TaZr5C4Si2 (P-3m1)

TaZr5C4Si2 was built from TaTi5C4Si2 (P-3m1; itself made from Ti3C2Si by substitution) by replacing Ti by Zr.

Method
VASP relaxed the cell in LDA, with PBE PAW potentials (C, Si, Zr_sv, Ta_pv), a 520 eV cutoff, Gaussian smearing of 0.1 eV. A copy was also relaxed with the machine-learned potential PET-OMat-S.

Computing times, on virtual CPUs of a shared server
Method | k-points | One run
LDA (VASP) | 13×13×2 | 2.4 min on 4 CPUs
LAK (VASP) | 13×13×2 | 10 min on 6 CPUs
PET-OMat-S | n/a | under 1 s on 1 CPU
One run is the wall time to compute the 12-atom cell from scratch, at fixed geometry with those k-points, plus any analysis of its bands, orbitals and charges, which differs between methods.

The density of states is a broadened average over interpolated bands, and can be 20% or more from the value at the Fermi level itself. The formation energy's elemental references include diamond-cubic C.

Properties
Formation energy (eV/atom): LDA gives −0.869, PET-OMat-S gives −0.826
Volume per atom (Å³): LDA gives 14.22, PET-OMat-S gives 14.81
Bulk modulus (GPa): PET-OMat-S gives 171
Density of states within 0.4 eV of E_F (states/eV per atom): LDA gives 0.28

It has no band gap in LDA, and the states at the Fermi level are mainly Zr d.

Stability
At 0 K, PET-OMat-S finds no imaginary vibration in a supercell of 48 atoms.

Structure
The crystal is trigonal (P-3m1). Its primitive cell in fractional coordinates:
a, b, c = 3.258, 3.258, 18.559 Å; α, β, γ = 90°, 90°, 120°
C 0.3333 0.6667 0.4253
C 0.6667 0.3333 0.9329
C 0.3333 0.6667 0.0671
C 0.6667 0.3333 0.5747
Si 0 0 0.7529
Si 0 0 0.2471
Zr 0.6667 0.3333 0.3595
Zr 0.3333 0.6667 0.8662
Zr 0.3333 0.6667 0.6405
Zr 0.6667 0.3333 0.1338
Zr 0 0 0.5
Ta 0 0 0